Relaxed structures: Li2MgIn

In Li2MgIn, one Li atom in 16 was replaced by Na, Ni or Cu. All runs used one cell of 32 atoms, in which the atoms and the lattice relaxed.

Li2MgIn (Fm-3m), relaxed in r2SCAN (our DFT code):
{"group": "Fm-3m", "cell": {"a": 6.674}, "sites": [["In", "4b", 0, 0, 0.5], ["Li", "8c", 0.25, 0.25, 0.25], ["Mg", "4a", 0, 0, 0]]}

Li2MgIn (Fm-3m), relaxed in LDA (our DFT code):
{"group": "Fm-3m", "cell": {"a": 6.51}, "sites": [["In", "4b", 0, 0, 0.5], ["Li", "8c", 0.25, 0.25, 0.25], ["Mg", "4a", 0, 0, 0]]}

Li2MgIn (Fm-3m), relaxed in r2SCAN+SOC (our DFT code):
{"group": "Fm-3m", "cell": {"a": 6.671}, "sites": [["In", "4b", 0, 0, 0.5], ["Li", "8c", 0.25, 0.25, 0.25], ["Mg", "4a", 0, 0, 0]]}

Li2MgIn (Fm-3m), relaxed in HSE03 (our DFT code):
{"group": "Fm-3m", "cell": {"a": 6.69}, "sites": [["In", "4b", 0, 0, 0.5], ["Li", "8c", 0.25, 0.25, 0.25], ["Mg", "4a", 0, 0, 0]]}

Li2MgIn (Fm-3m), relaxed in HSE06 (our DFT code):
{"group": "Fm-3m", "cell": {"a": 6.682}, "sites": [["In", "4b", 0, 0, 0.5], ["Li", "8c", 0.25, 0.25, 0.25], ["Mg", "4a", 0, 0, 0]]}

Na substituting for Li in Li2MgIn (Fm-3m), 1 in 16, relaxed in r2SCAN (our DFT code):
{"group": "F-43m", "cell": {"a": 13.466}, "sites": [["In", "16e", 0.125, 0.125, 0.375], ["In", "16e", 0.1293, 0.1293, 0.8707], ["Li", "4b", 0, 0, 0.5], ["Li", "4c", 0.25, 0.25, 0.25], ["Li", "4d", 0.25, 0.25, 0.75], ["Li", "24f", 0, 0, 0.2496], ["Li", "24g", 0.0005, 0.25, 0.75], ["Mg", "16e", 0.1249, 0.1249, 0.6249], ["Mg", "16e", 0.1303, 0.1303, 0.1303], ["Na", "4a", 0, 0, 0]]}

Na substituting for Li in Li2MgIn (Fm-3m), 1 in 16, relaxed in PBEsol (VASP):
{"group": "F-43m", "cell": {"a": 13.374}, "sites": [["In", "16e", 0.1249, 0.1249, 0.3751], ["In", "16e", 0.1295, 0.1295, 0.8705], ["Li", "4b", 0, 0, 0.5], ["Li", "4c", 0.25, 0.25, 0.25], ["Li", "4d", 0.25, 0.25, 0.75], ["Li", "24f", 0, 0, 0.2497], ["Li", "24g", 0.0003, 0.25, 0.75], ["Mg", "16e", 0.1248, 0.1248, 0.6248], ["Mg", "16e", 0.1301, 0.1301, 0.1301], ["Na", "4a", 0, 0, 0]]}

Na substituting for Li in Li2MgIn (Fm-3m), 1 in 16, relaxed in LDA (our DFT code):
{"group": "F-43m", "cell": {"a": 13.139}, "sites": [["In", "16e", 0.1249, 0.1249, 0.3751], ["In", "16e", 0.1295, 0.1295, 0.8705], ["Li", "4b", 0, 0, 0.5], ["Li", "4c", 0.25, 0.25, 0.25], ["Li", "4d", 0.25, 0.25, 0.75], ["Li", "24f", 0, 0, 0.2497], ["Li", "24g", 0.0003, 0.25, 0.75], ["Mg", "16e", 0.1248, 0.1248, 0.6248], ["Mg", "16e", 0.1301, 0.1301, 0.1301], ["Na", "4a", 0, 0, 0]]}

Na substituting for Li in Li2MgIn (Fm-3m), 1 in 16, relaxed in r2SCAN+SOC (our DFT code):
{"group": "F-43m", "cell": {"a": 13.461}, "sites": [["In", "16e", 0.125, 0.125, 0.375], ["In", "16e", 0.1295, 0.1295, 0.8705], ["Li", "4b", 0, 0, 0.5], ["Li", "4c", 0.25, 0.25, 0.25], ["Li", "4d", 0.25, 0.25, 0.75], ["Li", "24f", 0, 0, 0.2497], ["Li", "24g", 0.0005, 0.25, 0.75], ["Mg", "16e", 0.1249, 0.1249, 0.6249], ["Mg", "16e", 0.1304, 0.1304, 0.1304], ["Na", "4a", 0, 0, 0]]}

Na substituting for Li in Li2MgIn (Fm-3m), 1 in 16, relaxed in HSE03 (our DFT code):
{"group": "F-43m", "cell": {"a": 13.505}, "sites": [["In", "16e", 0.1249, 0.1249, 0.3751], ["In", "16e", 0.1295, 0.1295, 0.8705], ["Li", "4b", 0, 0, 0.5], ["Li", "4c", 0.25, 0.25, 0.25], ["Li", "4d", 0.25, 0.25, 0.75], ["Li", "24f", 0, 0, 0.2497], ["Li", "24g", 0.0003, 0.25, 0.75], ["Mg", "16e", 0.1248, 0.1248, 0.6248], ["Mg", "16e", 0.1303, 0.1303, 0.1303], ["Na", "4a", 0, 0, 0]]}

Na substituting for Li in Li2MgIn (Fm-3m), 1 in 16, relaxed in HSE06 (our DFT code):
{"group": "F-43m", "cell": {"a": 13.486}, "sites": [["In", "16e", 0.1249, 0.1249, 0.3751], ["In", "16e", 0.1295, 0.1295, 0.8705], ["Li", "4b", 0, 0, 0.5], ["Li", "4c", 0.25, 0.25, 0.25], ["Li", "4d", 0.25, 0.25, 0.75], ["Li", "24f", 0, 0, 0.2497], ["Li", "24g", 0.0003, 0.25, 0.75], ["Mg", "16e", 0.1248, 0.1248, 0.6248], ["Mg", "16e", 0.1303, 0.1303, 0.1303], ["Na", "4a", 0, 0, 0]]}

Ni substituting for Li in Li2MgIn (Fm-3m), 1 in 16, relaxed in r2SCAN (our DFT code):
{"group": "F-43m", "cell": {"a": 13.245}, "sites": [["In", "16e", 0.1207, 0.1207, 0.8793], ["In", "16e", 0.1246, 0.1246, 0.3754], ["Li", "4b", 0, 0, 0.5], ["Li", "4c", 0.25, 0.25, 0.25], ["Li", "4d", 0.25, 0.25, 0.75], ["Li", "24f", 0, 0, 0.2505], ["Li", "24g", 0.0011, 0.25, 0.25], ["Mg", "16e", 0.1186, 0.1186, 0.1186], ["Mg", "16e", 0.1242, 0.1242, 0.6242], ["Ni", "4a", 0, 0, 0]]}

Ni substituting for Li in Li2MgIn (Fm-3m), 1 in 16, relaxed in PBEsol (VASP):
{"group": "F-43m", "cell": {"a": 13.155}, "sites": [["In", "16e", 0.1207, 0.1207, 0.8793], ["In", "16e", 0.1248, 0.1248, 0.3752], ["Li", "4b", 0, 0, 0.5], ["Li", "4c", 0.25, 0.25, 0.25], ["Li", "4d", 0.25, 0.25, 0.75], ["Li", "24f", 0, 0, 0.2505], ["Li", "24g", 0.0009, 0.25, 0.25], ["Mg", "16e", 0.1191, 0.1191, 0.1191], ["Mg", "16e", 0.1243, 0.1243, 0.6243], ["Ni", "4a", 0, 0, 0]]}

Ni substituting for Li in Li2MgIn (Fm-3m), 1 in 16, relaxed in LDA (our DFT code):
{"group": "F-43m", "cell": {"a": 12.926}, "sites": [["In", "16e", 0.121, 0.121, 0.879], ["In", "16e", 0.1248, 0.1248, 0.3752], ["Li", "4b", 0, 0, 0.5], ["Li", "4c", 0.25, 0.25, 0.25], ["Li", "4d", 0.25, 0.25, 0.75], ["Li", "24f", 0, 0, 0.2504], ["Li", "24g", 0.0009, 0.25, 0.25], ["Mg", "16e", 0.1194, 0.1194, 0.1194], ["Mg", "16e", 0.1243, 0.1243, 0.6243], ["Ni", "4a", 0, 0, 0]]}

Ni substituting for Li in Li2MgIn (Fm-3m), 1 in 16, relaxed in r2SCAN+SOC (our DFT code):
{"group": "F-43m", "cell": {"a": 13.237}, "sites": [["In", "16e", 0.1208, 0.1208, 0.8792], ["In", "16e", 0.1247, 0.1247, 0.3753], ["Li", "4b", 0, 0, 0.5], ["Li", "4c", 0.25, 0.25, 0.25], ["Li", "4d", 0.25, 0.25, 0.75], ["Li", "24f", 0, 0, 0.2505], ["Li", "24g", 0.0012, 0.25, 0.25], ["Mg", "16e", 0.1187, 0.1187, 0.1187], ["Mg", "16e", 0.1243, 0.1243, 0.6243], ["Ni", "4a", 0, 0, 0]]}

Ni substituting for Li in Li2MgIn (Fm-3m), 1 in 16, relaxed in HSE03 (our DFT code):
{"group": "F-43m", "cell": {"a": 13.283}, "sites": [["In", "16e", 0.1207, 0.1207, 0.8793], ["In", "16e", 0.1247, 0.1247, 0.3753], ["Li", "4b", 0, 0, 0.5], ["Li", "4c", 0.25, 0.25, 0.25], ["Li", "4d", 0.25, 0.25, 0.75], ["Li", "24f", 0, 0, 0.251], ["Li", "24g", 0.0011, 0.25, 0.25], ["Mg", "16e", 0.1184, 0.1184, 0.1184], ["Mg", "16e", 0.1244, 0.1244, 0.6244], ["Ni", "4a", 0, 0, 0]]}

Ni substituting for Li in Li2MgIn (Fm-3m), 1 in 16, relaxed in HSE06 (our DFT code):
{"group": "F-43m", "cell": {"a": 13.263}, "sites": [["In", "16e", 0.1207, 0.1207, 0.8793], ["In", "16e", 0.1247, 0.1247, 0.3753], ["Li", "4b", 0, 0, 0.5], ["Li", "4c", 0.25, 0.25, 0.25], ["Li", "4d", 0.25, 0.25, 0.75], ["Li", "24f", 0, 0, 0.2509], ["Li", "24g", 0.0011, 0.25, 0.25], ["Mg", "16e", 0.1184, 0.1184, 0.1184], ["Mg", "16e", 0.1244, 0.1244, 0.6244], ["Ni", "4a", 0, 0, 0]]}

Cu substituting for Li in Li2MgIn (Fm-3m), 1 in 16, relaxed in r2SCAN (our DFT code):
{"group": "F-43m", "cell": {"a": 13.272}, "sites": [["Cu", "4a", 0, 0, 0], ["In", "16e", 0.1233, 0.1233, 0.8767], ["In", "16e", 0.1249, 0.1249, 0.3751], ["Li", "4b", 0, 0, 0.5], ["Li", "4c", 0.25, 0.25, 0.25], ["Li", "4d", 0.25, 0.25, 0.75], ["Li", "24f", 0, 0, 0.2505], ["Li", "24g", 0.001, 0.25, 0.25], ["Mg", "16e", 0.1208, 0.1208, 0.1208], ["Mg", "16e", 0.1246, 0.1246, 0.6246]]}

Cu substituting for Li in Li2MgIn (Fm-3m), 1 in 16, relaxed in PBEsol (VASP):
{"group": "F-43m", "cell": {"a": 13.182}, "sites": [["Cu", "4a", 0, 0, 0], ["In", "16e", 0.1233, 0.1233, 0.8767], ["In", "16e", 0.125, 0.125, 0.375], ["Li", "4b", 0, 0, 0.5], ["Li", "4c", 0.25, 0.25, 0.25], ["Li", "4d", 0.25, 0.25, 0.75], ["Li", "24f", 0, 0, 0.2505], ["Li", "24g", 0.0008, 0.25, 0.25], ["Mg", "16e", 0.1212, 0.1212, 0.1212], ["Mg", "16e", 0.1246, 0.1246, 0.6246]]}

Cu substituting for Li in Li2MgIn (Fm-3m), 1 in 16, relaxed in LDA (our DFT code):
{"group": "F-43m", "cell": {"a": 12.952}, "sites": [["Cu", "4a", 0, 0, 0], ["In", "16e", 0.1234, 0.1234, 0.8766], ["In", "16e", 0.125, 0.125, 0.375], ["Li", "4b", 0, 0, 0.5], ["Li", "4c", 0.25, 0.25, 0.25], ["Li", "4d", 0.25, 0.25, 0.75], ["Li", "24f", 0, 0, 0.2504], ["Li", "24g", 0.0008, 0.25, 0.25], ["Mg", "16e", 0.1214, 0.1214, 0.1214], ["Mg", "16e", 0.1246, 0.1246, 0.6246]]}

Cu substituting for Li in Li2MgIn (Fm-3m), 1 in 16, relaxed in r2SCAN+SOC (our DFT code):
{"group": "F-43m", "cell": {"a": 13.265}, "sites": [["Cu", "4a", 0, 0, 0], ["In", "16e", 0.1233, 0.1233, 0.8767], ["In", "16e", 0.1249, 0.1249, 0.3751], ["Li", "4b", 0, 0, 0.5], ["Li", "4c", 0.25, 0.25, 0.25], ["Li", "4d", 0.25, 0.25, 0.75], ["Li", "24f", 0, 0, 0.2505], ["Li", "24g", 0.001, 0.25, 0.25], ["Mg", "16e", 0.1208, 0.1208, 0.1208], ["Mg", "16e", 0.1245, 0.1245, 0.6245]]}

Cu substituting for Li in Li2MgIn (Fm-3m), 1 in 16, relaxed in HSE03 (our DFT code):
{"group": "F-43m", "cell": {"a": 13.316}, "sites": [["Cu", "4a", 0, 0, 0], ["In", "16e", 0.1237, 0.1237, 0.8763], ["In", "16e", 0.125, 0.125, 0.375], ["Li", "4b", 0, 0, 0.5], ["Li", "4c", 0.25, 0.25, 0.25], ["Li", "4d", 0.25, 0.25, 0.75], ["Li", "24f", 0, 0, 0.2506], ["Li", "24g", 0.0008, 0.25, 0.25], ["Mg", "16e", 0.1215, 0.1215, 0.1215], ["Mg", "16e", 0.1247, 0.1247, 0.6247]]}

Cu substituting for Li in Li2MgIn (Fm-3m), 1 in 16, relaxed in HSE06 (our DFT code):
{"group": "F-43m", "cell": {"a": 13.299}, "sites": [["Cu", "4a", 0, 0, 0], ["In", "16e", 0.1236, 0.1236, 0.8764], ["In", "16e", 0.125, 0.125, 0.375], ["Li", "4b", 0, 0, 0.5], ["Li", "4c", 0.25, 0.25, 0.25], ["Li", "4d", 0.25, 0.25, 0.75], ["Li", "24f", 0, 0, 0.2505], ["Li", "24g", 0.0007, 0.25, 0.25], ["Mg", "16e", 0.1216, 0.1216, 0.1216], ["Mg", "16e", 0.1247, 0.1247, 0.6247]]}
